Monoclinic MgNi5AsP from first principles

MgNi5AsP was derived from MgNi5P2 (Immm) by replacing 50% of the P by As in an ordered pattern.

Structure relaxed by r2SCAN in our DFT code. Relaxed separately: the hybrid HSE06 (our DFT code), PBEsol (our DFT code) and the machine-learned potential PET-OMat-S.

Computing times, on virtual CPUs of a shared AMD EPYC server
Method | k-points | One run
r2SCAN (our DFT code) | 6×6×5 | 3.2 min on 1 CPU
r2SCAN (VASP) | 6×6×5 | not given
PBEsol (our DFT code) | 6×6×5 | 2.4 min on 1 CPU
r2SCAN (our DFT code, second run) | 6×6×5 | 4.6 min on 2 CPUs
HSE03 (our DFT code) | 6×6×5 | 4.8 min on 12 CPUs
HSE06 (our DFT code) | 6×6×5 | 2 min on 16 CPUs
PET-OMat-S | n/a | under 1 s on 1 CPU
PBEsol+DMFT (w2dynamics) | 6×6×6 | not given
One run is the wall time to compute the 16-atom cell from scratch, at fixed geometry with those k-points, plus any analysis of its bands, orbitals and charges, which differs between methods. DMFT's k-points and times are for primitive cells, which can have fewer atoms, and one run covers its bands and all the iterations of its loop.

The properties listed below are for a state with no moment on Ni. The formation energy's elemental references include orthorhombic P. HSE06 tends to make a metal's bands too wide and its moments too large, so a GGA is often nearer to measurement. The density of states is a broadened average over interpolated bands, and can be 20% or more from the value at the Fermi level itself.

{"space_group": "C2/c (No. 15)", "abc_angstrom": [7.402, 8.904, 6.984], "angles": [90, 118.59, 90], "sites": [["Mg", "4a", 0, 0, 0], ["As", "4e", 0, 0.2458, 0.75], ["P", "4e", 0, 0.2524, 0.25], ["Ni", "4e", 0, 0.4988, 0.25], ["Ni", "8f", 0.2984, 0.1467, 0.4042], ["Ni", "8f", 0.186, 0.3566, 0.1003]]}

Formation energy (eV/atom): r2SCAN gives −0.371, HSE06 gives −0.391, PBEsol gives −0.412, PET-OMat-S gives −0.365
Volume per atom (Å³): r2SCAN gives 12.63, HSE06 gives 12.65, PBEsol gives 12.51, PET-OMat-S gives 12.96
Bulk modulus (GPa): PET-OMat-S gives 140
Density of states within 0.4 eV of E_F (states/eV per atom): r2SCAN gives 0.58, HSE06 gives 0.38, PBEsol gives 0.59

It has no band gap in r2SCAN, and the states at the Fermi level are mainly Ni d. It has none in HSE03 or HSE06 either. Dynamical mean-field theory (PBEsol+DMFT in w2dynamics; U = 8.5 eV and J = 0.93 eV on Ni d; a static U of 2 eV on As p and 2 eV on P p) describes the paramagnet at 600 K. Such results depend on U and J, and some true Mott insulators stay metals. The paramagnet is a Fermi liquid. It has a mass enhancement of 1.4 and no large unscreened d moment.

At 0 K, PBEsol finds no imaginary vibration at the zone centre. Its r2SCAN energy of mixing from MgNi5P2 and MgNi5As2 in the Immm structure is +6 meV/atom.